Relaxed structures: Nb2W5

A uniaxial stress strained Nb2W5 along [100]. Positive strain is tensile. Indices refer to the conventional cell of the ordered crystal (C2/m). On the cubic axes of the simpler crystal in which Nb and W aren't told apart, [100] is of the type <221>. The atoms and the rest of the lattice relaxed, so that the only stress is the imposed one.

Nb2W5 (C2/m), relaxed in r2SCAN (VASP):
{"group": "C2/m", "cell": {"a": 9.582, "b": 4.524, "c": 5.3, "beta": 95.82}, "sites": [["Nb", "4i", 0.072, 0, 0.7834], ["W", "2d", 0, 0.5, 0.5], ["W", "4i", 0.1421, 0.5, 0.0748], ["W", "4i", 0.2168, 0, 0.3544]]}

Nb2W5 (C2/m), -1% uniaxial strain along [100], relaxed in PBEsol (GPAW):
{"group": "C2/m", "cell": {"a": 9.445, "b": 4.517, "c": 5.291, "beta": 95.78}, "sites": [["Nb", "4i", 0.0717, 0, 0.7842], ["W", "2d", 0, 0.5, 0.5], ["W", "4i", 0.1423, 0.5, 0.0735], ["W", "4i", 0.2158, 0, 0.3553]]}

Nb2W5 (C2/m), -1% uniaxial strain along [100], relaxed in r2SCAN (VASP):
{"group": "C2/m", "cell": {"a": 9.487, "b": 4.542, "c": 5.313, "beta": 95.79}, "sites": [["Nb", "4i", 0.0719, 0, 0.7834], ["W", "2d", 0, 0.5, 0.5], ["W", "4i", 0.142, 0.5, 0.0746], ["W", "4i", 0.2168, 0, 0.3545]]}

Nb2W5 (C2/m), +1% uniaxial strain along [100], relaxed in PBEsol (GPAW):
{"group": "C2/m", "cell": {"a": 9.636, "b": 4.483, "c": 5.264, "beta": 95.85}, "sites": [["Nb", "4i", 0.0718, 0, 0.7842], ["W", "2d", 0, 0.5, 0.5], ["W", "4i", 0.1423, 0.5, 0.0738], ["W", "4i", 0.2159, 0, 0.3552]]}

Nb2W5 (C2/m), +1% uniaxial strain along [100], relaxed in r2SCAN (VASP):
{"group": "C2/m", "cell": {"a": 9.679, "b": 4.506, "c": 5.286, "beta": 95.82}, "sites": [["Nb", "4i", 0.0721, 0, 0.7835], ["W", "2d", 0, 0.5, 0.5], ["W", "4i", 0.1422, 0.5, 0.075], ["W", "4i", 0.2168, 0, 0.3543]]}

Nb2W5 (C2/m), +2% uniaxial strain along [100], relaxed in PBEsol (GPAW):
{"group": "C2/m", "cell": {"a": 9.731, "b": 4.467, "c": 5.249, "beta": 95.84}, "sites": [["Nb", "4i", 0.0719, 0, 0.7842], ["W", "2d", 0, 0.5, 0.5], ["W", "4i", 0.1424, 0.5, 0.0739], ["W", "4i", 0.216, 0, 0.3551]]}

Nb2W5 (C2/m), +2% uniaxial strain along [100], relaxed in r2SCAN (VASP):
{"group": "C2/m", "cell": {"a": 9.775, "b": 4.489, "c": 5.271, "beta": 95.8}, "sites": [["Nb", "4i", 0.0721, 0, 0.7835], ["W", "2d", 0, 0.5, 0.5], ["W", "4i", 0.1423, 0.5, 0.0752], ["W", "4i", 0.2168, 0, 0.3543]]}

Nb2W5 (C2/m), +2% uniaxial strain along [100], other dimensions held, relaxed in PBEsol (GPAW):
{"group": "C2/m", "cell": {"a": 9.731, "b": 4.499, "c": 5.278, "beta": 95.96}, "sites": [["Nb", "4i", 0.0719, 0, 0.784], ["W", "2d", 0, 0.5, 0.5], ["W", "4i", 0.1423, 0.5, 0.074], ["W", "4i", 0.2161, 0, 0.3549]]}

Nb2W5 (C2/m), +2% uniaxial strain along [100], other dimensions held, relaxed in r2SCAN (VASP):
{"group": "C2/m", "cell": {"a": 9.775, "b": 4.524, "c": 5.301, "beta": 95.93}, "sites": [["Nb", "4i", 0.0721, 0, 0.7833], ["W", "2d", 0, 0.5, 0.5], ["W", "4i", 0.1421, 0.5, 0.0752], ["W", "4i", 0.217, 0, 0.3541]]}
